Relaxed structures: KLiTa2O6

In KLiTa2O6, every K atom was replaced by Rb or Cs. Each began in the structure of KLiTa2O6, and the atoms and the lattice relaxed within its symmetry.

KLiTa2O6 (Pmm2), relaxed in PBEsol (VASP):
{"group": "Pmm2", "cell": {"a": 3.971, "b": 7.938, "c": 3.985}, "sites": [["K", "1d", 0.5, 0.5, 0.5327], ["Li", "1c", 0.5, 0, 0.2208], ["O", "1a", 0, 0, 0.0742], ["O", "1b", 0, 0.5, 0.0488], ["O", "2g", 0, 0.2548, 0.5484], ["O", "2h", 0.5, 0.2389, 0.0576], ["Ta", "2g", 0, 0.2494, 0.021]]}

KLiTa2O6 (Pmm2), relaxed in HSE06 (VASP):
{"group": "Pmm2", "cell": {"a": 3.966, "b": 7.928, "c": 3.995}, "sites": [["K", "1d", 0.5, 0.5, 0.5332], ["Li", "1c", 0.5, 0, 0.2079], ["O", "1a", 0, 0, 0.075], ["O", "1b", 0, 0.5, 0.0507], ["O", "2g", 0, 0.2542, 0.5532], ["O", "2h", 0.5, 0.2384, 0.0596], ["Ta", "2g", 0, 0.2492, 0.019]]}

RbLiTa2O6 (Pmm2), relaxed in PBEsol (VASP):
{"group": "Pmm2", "cell": {"a": 3.991, "b": 7.964, "c": 4.016}, "sites": [["Li", "1c", 0.5, 0, 0.2257], ["O", "1a", 0, 0, 0.0753], ["O", "1b", 0, 0.5, 0.0463], ["O", "2g", 0, 0.2488, 0.5501], ["O", "2h", 0.5, 0.2363, 0.0561], ["Rb", "1d", 0.5, 0.5, 0.5347], ["Ta", "2g", 0, 0.2475, 0.018]]}

RbLiTa2O6 (Pmm2), relaxed in HSE06 (VASP):
{"group": "Pmm2", "cell": {"a": 3.983, "b": 7.946, "c": 4.044}, "sites": [["Li", "1c", 0.5, 0, 0.22], ["O", "1a", 0, 0, 0.0775], ["O", "1b", 0, 0.5, 0.0467], ["O", "2g", 0, 0.2477, 0.5558], ["O", "2h", 0.5, 0.2357, 0.0578], ["Rb", "1d", 0.5, 0.5, 0.533], ["Ta", "2g", 0, 0.247, 0.0129]]}

CsLiTa2O6 (Pmm2), relaxed in PBEsol (VASP) (doubtful):
{"group": "Pmm2", "cell": {"a": 4.009, "b": 7.983, "c": 4.139}, "sites": [["Cs", "1d", 0.5, 0.5, 0.5297], ["Li", "1c", 0.5, 0, 0.2372], ["O", "1a", 0, 0, 0.0813], ["O", "1b", 0, 0.5, 0.0406], ["O", "2g", 0, 0.238, 0.5595], ["O", "2h", 0.5, 0.232, 0.0555], ["Ta", "2g", 0, 0.244, 0.0059]]}

RbLiTa2O6 (Pmm2), held on the lattice of KLiTa2O6, relaxed in PBEsol (VASP):
{"group": "Pmm2", "cell": {"a": 3.971, "b": 7.938, "c": 3.985}, "sites": [["Li", "1c", 0.5, 0, 0.2334], ["O", "1a", 0, 0, 0.075], ["O", "1b", 0, 0.5, 0.0451], ["O", "2g", 0, 0.2486, 0.5467], ["O", "2h", 0.5, 0.2358, 0.0552], ["Rb", "1d", 0.5, 0.5, 0.5347], ["Ta", "2g", 0, 0.2473, 0.0192]]}

RbLiTa2O6 (Pmm2), held on the lattice of KLiTa2O6, relaxed in HSE06 (VASP):
{"group": "Pmm2", "cell": {"a": 3.966, "b": 7.928, "c": 3.995}, "sites": [["Li", "1c", 0.5, 0, 0.2276], ["O", "1a", 0, 0, 0.0761], ["O", "1b", 0, 0.5, 0.0455], ["O", "2g", 0, 0.2479, 0.5508], ["O", "2h", 0.5, 0.2351, 0.0566], ["Rb", "1d", 0.5, 0.5, 0.5341], ["Ta", "2g", 0, 0.2469, 0.0161]]}
